Relaxed structures: Ta4Nb5Rh

Films of Ta4Nb5Rh were cut with (110) or (101) faces. Each has the bulk's composition, and bare surfaces. Indices refer to the conventional cell of the ordered crystal (P4/mmm). On the cubic axes of the simpler crystal in which Rh and Ta aren't told apart, (110) is of the type {110} and (101) is of the type {510}. The in-plane lattice was held at the bulk's, and all atoms relaxed.

Ta4Nb5Rh (P4/mmm), relaxed in PBEsol:
{"group": "P4/mmm", "cell": {"a": 3.258, "c": 16.179}, "sites": [["Nb", "1c", 0.5, 0.5, 0], ["Nb", "2h", 0.5, 0.5, 0.2052], ["Nb", "2h", 0.5, 0.5, 0.4053], ["Rh", "1b", 0, 0, 0.5], ["Ta", "2g", 0, 0, 0.1011], ["Ta", "2g", 0, 0, 0.304]]}

The (110) surface of Ta4Nb5Rh (P4/mmm), 9.2 Å film, relaxed in r2SCAN:
40
Lattice="16.3519 0 0 0 4.6353 0 0 0 19.9114" pbc="T T F"
Nb 0 0 6.527
Nb 3.398 0 6.513
Nb 12.954 0 6.513
Nb 6.602 0 6.555
Nb 9.75 0 6.555
Ta 1.639 2.318 6.626
Ta 4.972 2.318 6.597
Ta 11.38 2.318 6.597
Ta 14.713 2.318 6.626
Rh 8.176 2.318 6.744
Ta 1.667 0 8.769
Ta 4.97 0 8.782
Rh 8.176 0 8.847
Ta 11.382 0 8.782
Ta 14.684 0 8.769
Nb 0 2.318 8.803
Nb 3.338 2.318 8.791
Nb 6.613 2.318 8.802
Nb 9.739 2.318 8.802
Nb 13.014 2.318 8.791
Nb 0 0 11.109
Nb 3.338 0 11.12
Nb 6.613 0 11.11
Nb 9.739 0 11.11
Nb 13.014 0 11.12
Ta 1.667 2.318 11.142
Ta 4.97 2.318 11.129
Rh 8.176 2.318 11.064
Ta 11.382 2.318 11.129
Ta 14.684 2.318 11.142
Rh 8.176 0 13.168
Ta 1.639 0 13.285
Ta 4.972 0 13.315
Ta 11.38 0 13.315
Ta 14.713 0 13.285
Nb 0 2.318 13.384
Nb 3.398 2.318 13.398
Nb 6.602 2.318 13.356
Nb 9.75 2.318 13.356
Nb 12.954 2.318 13.398

The (110) surface of Ta4Nb5Rh (P4/mmm), 9.2 Å film, relaxed in PBEsol:
40
Lattice="16.1807 0 0 0 4.6069 0 0 0 19.9114" pbc="T T F"
Nb 0 0 6.548
Nb 3.349 0 6.542
Nb 12.832 0 6.542
Nb 6.536 0 6.576
Nb 9.645 0 6.576
Ta 1.622 2.303 6.632
Ta 4.915 2.303 6.599
Ta 11.265 2.303 6.599
Ta 14.559 2.303 6.632
Rh 8.09 2.303 6.748
Ta 1.643 0 8.778
Ta 4.915 0 8.792
Ta 11.265 0 8.792
Ta 14.538 0 8.778
Nb 0 2.303 8.807
Nb 3.303 2.303 8.797
Nb 6.542 2.303 8.805
Nb 9.639 2.303 8.805
Nb 12.878 2.303 8.797
Rh 8.09 0 8.856
Nb 0 0 11.104
Nb 3.303 0 11.114
Nb 6.542 0 11.106
Nb 9.639 0 11.106
Nb 12.878 0 11.114
Ta 1.643 2.303 11.133
Ta 4.915 2.303 11.12
Rh 8.09 2.303 11.055
Ta 11.265 2.303 11.12
Ta 14.538 2.303 11.133
Rh 8.09 0 13.163
Ta 1.622 0 13.28
Ta 4.915 0 13.312
Ta 11.265 0 13.312
Ta 14.559 0 13.28
Nb 6.536 2.303 13.336
Nb 9.645 2.303 13.336
Nb 0 2.303 13.364
Nb 3.349 2.303 13.369
Nb 12.832 2.303 13.369

The (101) surface of Ta4Nb5Rh (P4/mmm), 9.6 Å film, relaxed in r2SCAN:
30
Lattice="16.6771 0 0 0 3.2776 0 0 0 21.977" pbc="T T F"
Ta 1.71 0 6.663
Nb 9.873 1.639 6.818
Nb 13.16 1.639 7.23
Ta 4.917 0 7.315
Nb 16.408 1.639 7.637
Rh 8.126 0 7.95
Nb 2.94 1.639 8.391
Ta 11.221 0 8.453
Ta 14.446 0 9.026
Nb 6.173 1.639 9.051
Ta 0.968 0 9.625
Nb 9.225 1.639 9.749
Ta 4.214 0 10.28
Nb 12.458 1.639 10.327
Rh 7.363 0 10.988
Nb 15.702 1.639 10.988
Nb 2.269 1.639 11.65
Ta 10.513 0 11.697
Nb 5.501 1.639 12.228
Ta 13.759 0 12.352
Nb 8.554 1.639 12.926
Ta 0.281 0 12.951
Ta 3.506 0 13.524
Nb 11.787 1.639 13.586
Rh 6.601 0 14.027
Nb 14.996 1.639 14.34
Ta 9.81 0 14.662
Nb 1.567 1.639 14.747
Nb 4.854 1.639 15.159
Ta 13.017 0 15.314

The (101) surface of Ta4Nb5Rh (P4/mmm), 9.6 Å film, relaxed in PBEsol:
30
Lattice="16.5054 0 0 0 3.2576 0 0 0 21.977" pbc="T T F"
Ta 1.713 0 6.701
Nb 9.749 1.629 6.812
Ta 4.9 0 7.341
Nb 13.024 1.629 7.261
Nb 16.258 1.629 7.684
Rh 8.016 0 7.922
Ta 11.099 0 8.449
Nb 2.928 1.629 8.429
Ta 14.303 0 9.034
Nb 6.115 1.629 9.09
Ta 0.966 0 9.649
Nb 9.13 1.629 9.729
Ta 4.177 0 10.307
Nb 12.327 1.629 10.317
Rh 7.288 0 10.988
Nb 15.54 1.629 10.988
Ta 10.398 0 11.67
Nb 2.248 1.629 11.66
Nb 5.446 1.629 12.247
Ta 13.609 0 12.328
Ta 0.273 0 12.943
Nb 8.46 1.629 12.887
Ta 3.476 0 13.528
Nb 11.648 1.629 13.548
Rh 6.56 0 14.055
Nb 14.823 1.629 14.293
Ta 9.675 0 14.636
Nb 1.551 1.629 14.716
Nb 4.826 1.629 15.165
Ta 12.862 0 15.275
